Relaxed structures: CoCu

In CoCu, every Cu atom was replaced by Mn, Pd, Ag or Ir. Each began in the structure of CoCu, and the atoms and the lattice relaxed within its symmetry.

CoMn (P3m1), spin-polarized, relaxed in PBEsol (VASP):
{"group": "P3m1", "cell": {"a": 2.443, "c": 7.883}, "sites": [["Co", "1a", 0, 0, 0.0022], ["Co", "1c", "2/3", "1/3", 0.7496], ["Mn", "1a", 0, 0, 0.4971], ["Mn", "1b", "1/3", "2/3", 0.2512]]}

CoPd (P3m1), spin-polarized, relaxed in PBEsol (VASP):
{"group": "P3m1", "cell": {"a": 2.637, "c": 8.426}, "sites": [["Co", "1a", 0, 0, 0.9835], ["Co", "1c", "2/3", "1/3", 0.7645], ["Pd", "1a", 0, 0, 0.5162], ["Pd", "1b", "1/3", "2/3", 0.2358]]}

CoIr (P3m1), spin-polarized, relaxed in PBEsol (VASP):
{"group": "P3m1", "cell": {"a": 2.641, "c": 8.282}, "sites": [["Co", "1a", 0, 0, 0.9878], ["Co", "1c", "2/3", "1/3", 0.7609], ["Ir", "1a", 0, 0, 0.5124], ["Ir", "1b", "1/3", "2/3", 0.2389]]}

CoAg (P3m1), held on the lattice of CoCu, spin-polarized, relaxed in PBEsol (VASP):
{"group": "P3m1", "cell": {"a": 2.475, "c": 8.185}, "sites": [["Ag", "1a", 0, 0, 0.5147], ["Ag", "1b", "1/3", "2/3", 0.2358], ["Co", "1a", 0, 0, 0.9807], ["Co", "1c", "2/3", "1/3", 0.7687]]}
